Relaxed structures: ZrGeTe4

In ZrGeTe4, one Te atom in 24 (site 1 of 4) was replaced by Sb or Bi. All runs used one cell of 36 atoms, in which the atoms and the lattice relaxed.

ZrGeTe4 (Cmc21), relaxed in r2SCAN+D3(BJ)-ATM:
{"group": "Cmc2_1", "cell": {"a": 4.013, "b": 16.328, "c": 11.078}, "sites": [["Ge", "4a", 0, 0.2285, 0.0348], ["Te", "4a", 0, 0.0205, 0.7567], ["Te", "4a", 0, 0.1016, 0.5408], ["Te", "4a", 0, 0.278, 0.8028], ["Te", "4a", 0, 0.3779, 0.4998], ["Zr", "4a", 0, 0.3462, 0.2261]]}

Sb substituting for Te (site 1 of 4) in ZrGeTe4 (Cmc21), 1 in 24, relaxed in r2SCAN+D3(BJ):
36
Lattice="-5.9561 8.1134 -0.0223 5.9561 8.1134 -0.0223 0 0.0319 -11.0797" pbc="T T T"
Te 3.971 10.113 -11.098
Te 0.003 4.549 -8.891
Te -1.985 12.666 -8.937
Te 1.982 12.663 -8.913
Te 0 0.321 -8.4
Te -1.985 8.429 -8.448
Te 1.986 8.435 -8.423
Zr -3.967 10.615 -8.095
Zr -0.004 10.615 -8.095
Zr 3.971 10.622 -8.077
Te 0.004 1.642 -6.005
Te -1.985 9.76 -6.048
Te 1.981 9.756 -6.027
Ge 0.003 12.525 -5.959
Ge -1.985 4.408 -5.914
Ge 1.982 4.411 -5.937
Te -3.957 6.176 -5.503
Te -0.014 6.176 -5.503
Te 3.971 6.171 -5.534
Te -1.985 3.55 -3.365
Te 1.987 3.588 -3.373
Te -0.001 11.701 -3.396
Sb -1.985 7.858 -2.899
Te 0.021 15.954 -2.853
Te 1.964 7.84 -2.83
Zr -3.949 5.632 -2.525
Zr -0.022 5.632 -2.525
Zr 3.971 5.631 -2.538
Te -1.985 6.503 -0.479
Te 1.987 6.482 -0.463
Te -0.002 14.595 -0.486
Ge -0.013 3.73 -0.385
Ge -1.985 11.814 -0.428
Ge 1.999 11.843 -0.407
Te -3.977 10.078 -0.039
Te 0.006 10.078 -0.039

Sb substituting for Te (site 1 of 4) in ZrGeTe4 (Cmc21), 1 in 24, relaxed in PBE+D3(BJ):
36
Lattice="-5.8962 7.8733 -0.0228 5.8962 7.8733 -0.0228 0 0.0319 -10.9443" pbc="T T T"
Te 0.006 4.452 -8.762
Te -1.965 12.328 -8.808
Te 1.959 12.326 -8.784
Te -1.965 8.064 -8.361
Te -0.001 0.202 -8.306
Te 1.967 8.075 -8.328
Zr -3.925 10.248 -8.007
Zr -0.005 10.248 -8.007
Zr 3.931 10.262 -7.989
Te 0.004 1.577 -5.889
Ge -1.965 4.286 -5.872
Ge 1.961 4.283 -5.896
Te -1.965 9.449 -5.935
Te 1.962 9.45 -5.912
Ge 0.005 12.156 -5.919
Te 3.931 6.066 -5.478
Te -3.919 6.077 -5.445
Te -0.012 6.077 -5.445
Te -1.965 3.414 -3.304
Te 1.963 3.44 -3.313
Te 0.002 11.313 -3.336
Sb -1.965 7.747 -2.871
Te 1.952 7.715 -2.81
Te 0.014 15.588 -2.833
Zr -3.916 5.518 -2.503
Zr -0.015 5.518 -2.503
Zr 3.931 5.51 -2.519
Ge -1.965 11.463 -0.453
Ge -0.011 3.62 -0.41
Te -1.965 6.324 -0.436
Te 1.969 6.308 -0.419
Ge 1.976 11.493 -0.432
Te -0.003 14.181 -0.442
Te -3.936 9.701 -0.051
Te 0.006 9.701 -0.051
Te 3.931 9.708 -0.029

Sb substituting for Te (site 1 of 4) in ZrGeTe4 (Cmc21), 1 in 24, relaxed in r2SCAN+D3(BJ)-ATM:
36
Lattice="-5.9653 8.1642 -0.0222 5.9653 8.1642 -0.0222 0 0.0319 -11.0986" pbc="T T T"
Te 3.977 10.187 -11.116
Te -1.988 12.738 -8.952
Te 0.003 4.571 -8.906
Te 1.985 12.735 -8.929
Te -1.988 8.503 -8.462
Te 0 0.344 -8.415
Te 1.989 8.508 -8.437
Zr -3.973 10.689 -8.108
Zr -0.003 10.689 -8.108
Zr 3.977 10.696 -8.09
Te -1.988 9.83 -6.061
Te 0.005 1.661 -6.018
Te 1.984 9.825 -6.04
Ge 0.003 12.602 -5.967
Ge -1.988 4.434 -5.922
Ge 1.985 4.438 -5.945
Te -3.963 6.202 -5.511
Te -0.014 6.202 -5.511
Te 3.977 6.198 -5.543
Te -1.988 3.578 -3.371
Te 1.991 3.617 -3.379
Te -0.002 11.782 -3.402
Sb -1.988 7.885 -2.906
Te 0.022 16.034 -2.857
Te 1.967 7.869 -2.835
Zr -3.955 5.659 -2.529
Zr -0.022 5.659 -2.529
Zr 3.977 5.66 -2.541
Te -1.988 6.537 -0.484
Te 1.99 6.514 -0.467
Te -0.002 14.678 -0.489
Ge -0.014 3.754 -0.383
Ge -1.988 11.89 -0.426
Ge 2.002 11.918 -0.406
Te -3.983 10.153 -0.038
Te 0.007 10.153 -0.038

Bi substituting for Te (site 1 of 4) in ZrGeTe4 (Cmc21), 1 in 24, relaxed in r2SCAN+D3(BJ):
36
Lattice="-5.9638 8.118 -0.0269 5.9638 8.118 -0.0269 0 0.0386 -11.08" pbc="T T T"
Te 3.976 10.126 -11.103
Te 0.004 4.55 -8.89
Te -1.988 12.668 -8.942
Te 1.984 12.668 -8.917
Te -1.988 8.43 -8.455
Te -0.002 0.324 -8.4
Te 1.99 8.442 -8.427
Zr -3.975 10.62 -8.103
Zr -0.001 10.62 -8.103
Zr 3.976 10.631 -8.081
Te -1.988 9.776 -6.062
Te 0.005 1.645 -6.005
Te 1.983 9.763 -6.032
Ge 0.003 12.534 -5.969
Ge -1.988 4.414 -5.914
Ge 1.985 4.416 -5.942
Te -3.962 6.178 -5.498
Te -0.014 6.178 -5.498
Te 3.976 6.171 -5.538
Te -1.988 3.56 -3.365
Te 1.988 3.594 -3.376
Te 0 11.712 -3.402
Bi -1.988 7.976 -2.947
Te 0.022 15.963 -2.854
Te 1.966 7.845 -2.827
Zr -3.962 5.629 -2.524
Zr -0.014 5.629 -2.524
Zr 3.976 5.631 -2.54
Te -1.988 6.497 -0.492
Te 1.993 6.48 -0.464
Te -0.005 14.598 -0.491
Ge -0.016 3.731 -0.384
Ge -1.988 11.819 -0.432
Ge 2.004 11.849 -0.411
Te -3.984 10.084 -0.047
Te 0.008 10.084 -0.047

Bi substituting for Te (site 1 of 4) in ZrGeTe4 (Cmc21), 1 in 24, relaxed in PBE+D3(BJ):
36
Lattice="-5.9027 7.8823 -0.0306 5.9027 7.8823 -0.0306 0 0.0429 -10.9466" pbc="T T T"
Te 0.006 4.459 -8.763
Te -1.968 12.341 -8.819
Te 1.962 12.341 -8.794
Te -1.968 8.071 -8.379
Te -0.004 0.207 -8.308
Te 1.971 8.089 -8.339
Zr -3.933 10.263 -8.024
Zr -0.002 10.263 -8.024
Zr 3.935 10.279 -7.998
Te -1.968 9.479 -5.964
Te 0.005 1.583 -5.892
Ge -1.968 4.297 -5.873
Ge 1.962 4.293 -5.907
Te 1.962 9.465 -5.922
Ge 0.006 12.175 -5.937
Te 3.935 6.071 -5.484
Te -3.923 6.085 -5.441
Te -0.012 6.085 -5.441
Te -1.968 3.427 -3.304
Te 1.962 3.451 -3.319
Te 0.006 11.333 -3.35
Bi -1.968 7.87 -2.912
Te 1.956 7.722 -2.809
Te 0.012 15.605 -2.84
Zr -3.929 5.518 -2.502
Zr -0.006 5.518 -2.502
Zr 3.935 5.512 -2.524
Ge -1.968 11.474 -0.463
Te -0.007 14.193 -0.452
Ge -0.013 3.623 -0.41
Te -1.968 6.319 -0.446
Te 1.974 6.311 -0.421
Ge 1.98 11.505 -0.441
Te -3.943 9.712 -0.064
Te 0.008 9.712 -0.064
Te 3.935 9.72 -0.037

Bi substituting for Te (site 1 of 4) in ZrGeTe4 (Cmc21), 1 in 24, relaxed in r2SCAN+D3(BJ)-ATM:
36
Lattice="-5.9723 8.1678 -0.0265 5.9723 8.1678 -0.0265 0 0.0383 -11.099" pbc="T T T"
Te 3.982 10.198 -11.12
Te -1.991 12.739 -8.956
Te 0.004 4.571 -8.905
Te 1.987 12.739 -8.932
Te -1.991 8.503 -8.469
Te -0.002 0.346 -8.415
Te 1.993 8.514 -8.442
Zr -3.981 10.693 -8.115
Zr -0.001 10.693 -8.115
Zr 3.982 10.704 -8.093
Te -1.991 9.844 -6.074
Te 0.004 1.664 -6.019
Te 1.986 9.831 -6.045
Ge 0.003 12.61 -5.976
Ge -1.991 4.44 -5.922
Ge 1.988 4.442 -5.95
Te -3.968 6.204 -5.505
Te -0.014 6.204 -5.505
Te 3.982 6.197 -5.546
Te -1.991 3.588 -3.37
Te 1.992 3.622 -3.381
Te -0.001 11.79 -3.408
Bi -1.991 8.004 -2.954
Te 0.022 16.041 -2.859
Te 1.968 7.873 -2.832
Zr -3.968 5.655 -2.527
Zr -0.014 5.655 -2.527
Zr 3.982 5.657 -2.544
Te -1.991 6.531 -0.497
Te 1.996 6.511 -0.468
Te -0.005 14.679 -0.495
Ge -0.016 3.754 -0.383
Ge -1.991 11.892 -0.431
Ge 2.006 11.922 -0.41
Te -3.99 10.156 -0.045
Te 0.008 10.156 -0.045
